Trigonal Ge2SSe3 from first principles

This crystal was built from Sn2SSe3 (P3m1; itself made from SnSe2 by substitution) by replacing Sn by Ge.

PBE+D3(BJ): plane-wave DFT (our DFT code), gave the structure
r2SCAN: meta-GGA DFT (GPAW), at the PBE+D3(BJ) geometry
LDA: plane-wave DFT (GPAW), relaxed for itself

Computing times, on virtual CPUs of a shared Intel Xeon (Granite Rapids) server
Method | k-points | One run
PBE+D3(BJ) (our DFT code) | 11×11×3 | not given
LDA (GPAW) | 11×11×3 | 66 s on 2 CPUs
r2SCAN (GPAW) | 11×11×3 | 2.4 min on 2 CPUs
One run is the wall time to compute the 6-atom cell from scratch, at fixed geometry with those k-points, plus any analysis of its bands, orbitals and charges, which differs between methods.

The density of states is a broadened average over interpolated bands, and can be 20% or more from the value at the Fermi level itself. The formation energy's elemental references include the S8 molecule.

Trigonal, P3m1 (No. 156), with a = 3.549 Å, c = 11.866 Å
S 1a (0, 0, 0.8768)
Se 1a (0, 0, 0.3742), 1c (2/3, 1/3, 0.1204), 1c (2/3, 1/3, 0.6324)
Ge 1b (1/3, 2/3, 0.9925), 1b (1/3, 2/3, 0.5036)

Property | Method and value
Formation energy (eV/atom) | PBE+D3(BJ) gives −0.194, LDA gives −0.195
Volume per atom (Å³) | PBE+D3(BJ) gives 21.57, LDA gives 20.74
Bulk modulus (GPa) | PBE+D3(BJ) gives 39
Density of states at E_F (states/eV per atom) | PBE+D3(BJ) gives 0.21, r2SCAN gives 0.14, LDA gives 0.24
Shear modulus (GPa) | PBE+D3(BJ) gives 20
Highest phonon at Γ (cm⁻¹) | PBE+D3(BJ) gives 347

It has no band gap in PBE+D3(BJ), and the states at the Fermi level are mainly Se p.

At 0 K, PBE+D3(BJ) finds no imaginary vibration at the zone centre.